Relaxed structures: Ti2Pd2AlSb

Films of Ti2Pd2AlSb with (110) faces were cut to different thicknesses. Each has the bulk's composition, and bare surfaces. Indices refer to the conventional cell of the ordered crystal (I-42d). The in-plane lattice was held at the bulk's, and all atoms relaxed.

Ti2Pd2AlSb (I-42d), relaxed in PBEsol (VASP):
{"group": "I-42d", "cell": {"a": 6.037, "c": 12.063}, "sites": [["Al", "4a", 0, 0, 0], ["Pd", "8d", 0.239, 0.75, 0.125], ["Sb", "4b", 0, 0, 0.5], ["Ti", "8c", 0, 0, 0.2454]]}

The (110) surface of Ti2Pd2AlSb (I-42d), 4.3 Å film, relaxed in r2SCAN (VASP):
12
Lattice="7.4416 -0.0017 0 -2.4764 7.0175 0 0 0 15.228" pbc="T T F"
Sb 3.642 0.09 6.24
Pd 6.3 0.922 6.511
Al -1.101 3.365 6.649
Pd 1.29 4.224 6.646
Ti 1.303 1.701 6.675
Ti 3.458 5.483 7.178
Ti -0.263 5.484 8.05
Ti 5.024 1.7 8.552
Al 2.62 3.364 8.579
Pd 5.011 4.223 8.582
Pd 2.579 0.923 8.717
Sb 7.363 0.089 8.987

The (110) surface of Ti2Pd2AlSb (I-42d), 4.3 Å film, relaxed in PBEsol (VASP):
12
Lattice="7.3894 0 0 -2.4574 6.9688 0 0 0 15.228" pbc="T T F"
Sb 3.613 0.066 6.298
Pd 6.207 0.907 6.583
Pd 1.267 4.263 6.601
Ti 1.258 1.708 6.676
Al -1.131 3.394 6.669
Ti 3.577 5.343 6.95
Ti -0.118 5.343 8.278
Pd 2.513 0.907 8.645
Ti 4.953 1.708 8.552
Al 2.564 3.394 8.559
Pd 4.962 4.263 8.627
Sb 7.308 0.066 8.93

The (110) surface of Ti2Pd2AlSb (I-42d), 6.4 Å film, relaxed in r2SCAN (VASP):
18
Lattice="7.4416 -0.0017 0 -2.4764 7.0175 0 0 0 17.3624" pbc="T T F"
Sb 3.629 0.08 6.34
Pd 6.226 0.931 6.609
Ti 1.29 1.781 6.609
Al -1.047 3.387 6.733
Pd 1.252 4.33 6.659
Ti 3.538 5.355 6.783
Pd 4.937 4.318 8.59
Ti 4.931 1.775 8.681
Al 2.491 3.502 8.681
Ti 0.037 5.238 8.681
Sb -2.433 6.987 8.681
Pd 2.535 0.924 8.772
Ti 1.091 1.899 10.579
Al 1.423 6.877 10.629
Pd 1.298 4.395 10.703
Pd 6.157 0.835 10.753
Ti 3.715 5.207 10.753
Sb 6.097 3.567 11.022

The (110) surface of Ti2Pd2AlSb (I-42d), 6.4 Å film, relaxed in PBEsol (VASP):
18
Lattice="7.3894 0 0 -2.4574 6.9688 0 0 0 17.3624" pbc="T T F"
Sb 3.602 0.077 6.363
Pd 6.178 0.915 6.608
Ti 1.276 1.768 6.627
Al -1.052 3.371 6.729
Pd 1.248 4.31 6.661
Ti 3.535 5.309 6.765
Pd 4.903 4.293 8.596
Ti 4.904 1.759 8.681
Al 2.471 3.48 8.681
Ti 0.039 5.202 8.681
Sb -2.424 6.945 8.681
Pd 2.514 0.917 8.767
Ti 1.101 1.869 10.597
Al 1.403 6.839 10.633
Pd 1.282 4.358 10.701
Ti 3.689 5.178 10.736
Pd 6.123 0.838 10.754
Sb 6.057 3.546 10.999

The (110) surface of Ti2Pd2AlSb (I-42d), 8.5 Å film, relaxed in r2SCAN (VASP):
24
Lattice="7.4416 -0.0017 0 -2.4764 7.0175 0 0 0 19.4968" pbc="T T F"
Sb 3.626 0.072 6.3
Pd 6.219 0.906 6.64
Ti 1.273 1.791 6.583
Al -1.053 3.389 6.743
Pd 1.265 4.335 6.668
Ti 3.567 5.321 6.722
Pd 4.916 4.333 8.586
Pd 2.516 0.923 8.715
Ti 4.887 1.736 8.662
Al 2.473 3.49 8.689
Ti 0.069 5.292 8.663
Sb -2.449 6.999 8.725
Ti 1.307 1.784 10.834
Sb -1.211 3.49 10.771
Pd 1.277 4.432 10.781
Ti 3.649 5.244 10.834
Al 1.235 6.999 10.808
Pd 6.154 0.824 10.91
Pd 2.504 0.826 12.829
Ti 4.805 1.812 12.775
Al -2.291 6.898 12.754
Pd 4.981 4.415 12.857
Ti 0.035 5.3 12.913
Sb 2.388 3.581 13.197

The (110) surface of Ti2Pd2AlSb (I-42d), 8.5 Å film, relaxed in PBEsol (VASP):
24
Lattice="7.3894 0 0 -2.4574 6.9688 0 0 0 19.4968" pbc="T T F"
Sb 3.606 0.072 6.331
Pd 6.177 0.894 6.645
Ti 1.266 1.769 6.604
Pd 1.254 4.311 6.67
Ti 3.551 5.288 6.732
Al -1.052 3.365 6.76
Pd 4.883 4.31 8.596
Pd 2.498 0.915 8.718
Ti 4.861 1.723 8.674
Al 2.453 3.469 8.694
Ti 0.063 5.256 8.669
Sb -2.434 6.957 8.734
Ti 1.292 1.772 10.828
Sb -1.205 3.473 10.763
Pd 1.269 4.399 10.778
Ti 3.632 5.208 10.823
Al 1.225 6.953 10.802
Pd 6.111 0.825 10.901
Al -2.281 6.85 12.737
Pd 2.483 0.827 12.827
Ti 4.78 1.803 12.764
Pd 4.948 4.378 12.852
Ti 0.037 5.253 12.893
Sb 2.377 3.556 13.166
